BaZnPb6 (P4/mmm)

BaZnPb6 was derived from BaZnIn6 (P4/mmm) by replacing In by Pb.

Method
r2SCAN: meta-GGA DFT (our DFT code), gave the structure
HSE06: hybrid DFT (our DFT code), relaxed for itself
PBEsol: plane-wave DFT (our DFT code), relaxed for itself
PET-MAD-S 1.6: machine-learned potential, relaxed for itself

Computing times, on virtual CPUs of a shared AMD EPYC server
Method | k-points | One run
r2SCAN (our DFT code) | 8×8×5 | 85 s on 1 CPU
r2SCAN (VASP) | 8×8×5 | not given
PBEsol (our DFT code) | 8×8×5 | 46 s on 1 CPU
r2SCAN+SOC (our DFT code) | 8×8×5 | 2.4 min on 8 CPUs
mTASK (VASP) | 8×8×5 | not given
HSE06 (our DFT code) | 7×7×4 | 49 s on 8 CPUs
HISS+SOC (our DFT code) | 7×7×4 | 2.9 min on 16 CPUs
PET-MAD-S 1.6 | n/a | under 1 s on 1 CPU
One run is the wall time to compute the 8-atom cell from scratch, at fixed geometry with those k-points, plus any analysis of its bands, orbitals and charges, which differs between methods.

The cell's proportions changed by 23% as it relaxed. HSE06 tends to make a metal's bands too wide and its moments too large, so a GGA is often nearer to measurement. The density of states is a broadened average over interpolated bands, and can be 20% or more from the value at the Fermi level itself.

Structure
data_BaZnPb6
_symmetry_space_group_name_H-M 'P4/mmm'
_symmetry_Int_Tables_number 123
_cell_length_a 4.997
_cell_length_b 4.997
_cell_length_c 10.706
_cell_angle_alpha 90
_cell_angle_beta 90
_cell_angle_gamma 90
loop_
_atom_site_label
_atom_site_fract_x
_atom_site_fract_y
_atom_site_fract_z
Zn1 0 0 0.5
Pb1 0.5 0.5 0.147
Pb2 0 0.5 0.3373
Ba1 0 0 0

Properties
Property | Method and value
Formation energy (eV/atom) | r2SCAN gives −0.206, HSE06 gives −0.170, PBEsol gives −0.135, PET-MAD-S 1.6 gives −0.170
Volume per atom (Å³) | r2SCAN gives 33.42, HSE06 gives 33.60, PBEsol gives 32.33, PET-MAD-S 1.6 gives 33.59
Bulk modulus (GPa) | PBEsol gives 39
Density of states at E_F (states/eV per atom) | r2SCAN gives 0.40, HSE06 gives 0.38, PBEsol gives 0.41
Shear modulus (GPa) | PBEsol gives 6
Highest phonon at Γ (cm⁻¹) | HSE06 gives 106, PBEsol gives 110, PET-MAD-S 1.6 gives 97

It has no band gap in r2SCAN, and the states at the Fermi level are mainly Pb p. It has none in HSE06 or HISS+SOC either.

Stability
At 0 K, PBEsol finds no imaginary vibration at the zone centre, though PET-MAD-S 1.6 finds almost no stiffness against one strain.